Relaxed structures: KSb

Films of KSb with (010) faces were cut to different thicknesses. Each has the bulk's composition, and bare surfaces. The in-plane lattice was held at the bulk's, and all atoms relaxed.

KSb (P21/c), relaxed in PBE (VASP):
{"group": "P2_1/c", "cell": {"a": 7.297, "b": 7.094, "c": 13.577, "beta": 115.0}, "sites": [["K", "4e", 0.2195, 0.6005, 0.33], ["K", "4e", 0.2435, 0.1667, 0.5344], ["Sb", "4e", 0.3217, 0.6673, 0.6233], ["Sb", "4e", 0.3219, 0.0993, 0.2864]]}

The (010) surface of KSb (P21/c), 7.1 Å film, relaxed in PBE (VASP):
16
Lattice="7.2969 0.0014 0 -1.5605 12.3055 0 0 0 18.6864" pbc="T T F"
K 3.327 10.157 6.461
K 4.225 5.922 6.649
Sb -0.765 8.615 6.558
Sb 5.437 1.174 7.38
K 0.034 12.007 7.862
Sb 1.313 7.661 8.112
Sb 3.611 2.913 8.442
K 0.143 3.852 8.639
K 5.593 8.455 10.048
Sb 2.125 9.394 10.244
Sb 4.423 4.646 10.575
K 5.702 0.3 10.824
Sb 0.3 11.132 11.306
K 1.511 6.385 12.037
Sb 6.502 3.692 12.128
K 2.409 2.15 12.226

The (010) surface of KSb (P21/c), 10.6 Å film, relaxed in PBE (VASP):
24
Lattice="7.2969 0.0014 0 -1.5605 12.3055 0 0 0 22.2318" pbc="T T F"
K 3.275 10.181 6.444
Sb -0.75 8.671 6.5
K 4.271 5.878 6.826
Sb 5.389 1.323 7.276
K 0.105 11.999 7.93
Sb 1.236 7.617 8.134
K 0.154 3.892 8.575
Sb 3.58 2.862 8.695
K 5.501 8.354 10.003
Sb 2.201 9.636 9.978
K 5.758 0.291 10.633
Sb 4.632 4.765 10.626
K 1.329 6.443 11.599
Sb 0.203 10.917 11.606
K 2.633 2.201 12.229
Sb 6.63 3.484 12.254
Sb -0.849 9.014 13.537
K 3.022 10.046 13.656
Sb 5.664 1.465 14.098
K 4.533 5.847 14.301
Sb 0.961 7.475 14.955
K -0.157 12.03 15.406
Sb 3.679 2.519 15.732
K 0.407 4.028 15.788

The (010) surface of KSb (P21/c), 14.2 Å film, relaxed in PBE (VASP):
32
Lattice="7.2969 0.0014 0 -1.5605 12.3055 0 0 0 25.7771" pbc="T T F"
K 3.273 10.126 6.439
Sb -0.736 8.619 6.481
K 4.231 5.86 6.771
Sb 5.429 1.24 7.259
K 0.085 11.928 7.924
Sb 1.236 7.59 8.157
K 0.156 3.877 8.534
Sb 3.578 2.812 8.58
K 5.46 8.292 9.989
Sb 2.161 9.626 10.029
K 5.771 0.305 10.63
Sb 4.595 4.672 10.577
Sb 0.129 10.832 11.649
K 1.273 6.501 11.685
K 2.614 2.142 12.164
Sb 6.603 3.488 12.252
Sb -0.866 8.819 13.525
K 3.122 10.165 13.613
Sb 5.608 1.475 14.128
K 4.464 5.806 14.092
K -0.035 12.002 15.147
Sb 1.141 7.635 15.2
Sb 3.575 2.681 15.748
K 0.276 4.015 15.788
K 5.58 8.43 17.243
Sb 2.159 9.495 17.197
Sb 4.501 4.717 17.62
K 5.651 0.379 17.854
Sb 0.307 11.066 18.518
K 1.505 6.447 19.006
K 2.463 2.181 19.338
Sb 6.472 3.688 19.296

The (010) surface of KSb (P21/c), 17.7 Å film, relaxed in PBE (VASP):
40
Lattice="7.2969 0.0014 0 -1.5605 12.3055 0 0 0 29.3225" pbc="T T F"
Sb -0.767 8.599 6.497
K 3.325 10.214 6.475
K 4.222 5.821 6.786
Sb 5.477 1.356 7.2
K 0.07 11.937 7.927
Sb 1.253 7.646 8.144
K 0.176 3.948 8.528
Sb 3.569 2.789 8.609
K 5.444 8.298 10.01
Sb 2.14 9.673 10.039
K 5.771 0.361 10.579
Sb 4.571 4.693 10.57
K 1.301 6.547 11.693
Sb 0.087 10.836 11.677
K 2.596 2.129 12.165
Sb 6.627 3.535 12.213
Sb -0.835 8.81 13.564
K 3.157 10.208 13.579
Sb 5.642 1.528 14.081
K 4.47 5.769 14.09
Sb 1.214 7.681 15.241
K 0.042 11.921 15.232
K 0.289 4.055 15.744
Sb 3.594 2.658 15.759
Sb 2.198 9.687 17.109
K 5.464 8.282 17.157
K 5.73 0.395 17.63
Sb 4.515 4.684 17.645
K 1.343 6.513 18.744
Sb 0.142 10.845 18.753
K 2.576 2.145 19.313
Sb 6.569 3.521 19.283
Sb -0.86 8.941 20.714
K 3.044 10.102 20.795
Sb 5.682 1.494 21.179
K 4.499 5.785 21.396
Sb 1.048 7.508 22.123
K -0.207 11.973 22.537
Sb 3.662 2.447 22.825
K 0.457 4.06 22.848
